Relaxed structures: CuAsTe2

In CuAsTe2, every As atom was replaced by P, Cr, Sb or Bi. Each began in the structure of CuAsTe2, and the atoms and the lattice relaxed within its symmetry.

CuCrTe2 (P-4m2), spin-polarized, relaxed in PBEsol (VASP):
{"group": "P-4m2", "cell": {"a": 4.226, "c": 5.831}, "sites": [["Cr", "1c", 0.5, 0.5, 0.5], ["Cu", "1a", 0, 0, 0], ["Te", "2g", 0, 0.5, 0.2423]]}

CuSbTe2 (P-4m2), unstable to distortion according to a learned potential, relaxed in PBEsol (VASP):
{"group": "P-4m2", "cell": {"a": 4.434, "c": 6.511}, "sites": [["Cu", "1a", 0, 0, 0], ["Sb", "1c", 0.5, 0.5, 0.5], ["Te", "2g", 0, 0.5, 0.1925]]}

CuBiTe2 (P-4m2), unstable to distortion according to a learned potential, relaxed in PBEsol (VASP):
{"group": "P-4m2", "cell": {"a": 4.488, "c": 6.558}, "sites": [["Bi", "1c", 0.5, 0.5, 0.5], ["Cu", "1a", 0, 0, 0], ["Te", "2g", 0, 0.5, 0.1883]]}

CuCrTe2 (P-4m2), held on the lattice of CuAsTe2, spin-polarized, relaxed in PBEsol (VASP):
{"group": "P-4m2", "cell": {"a": 4.65, "c": 5.137}, "sites": [["Cr", "1c", 0.5, 0.5, 0.5], ["Cu", "1a", 0, 0, 0], ["Te", "2g", 0, 0.5, 0.2499]]}
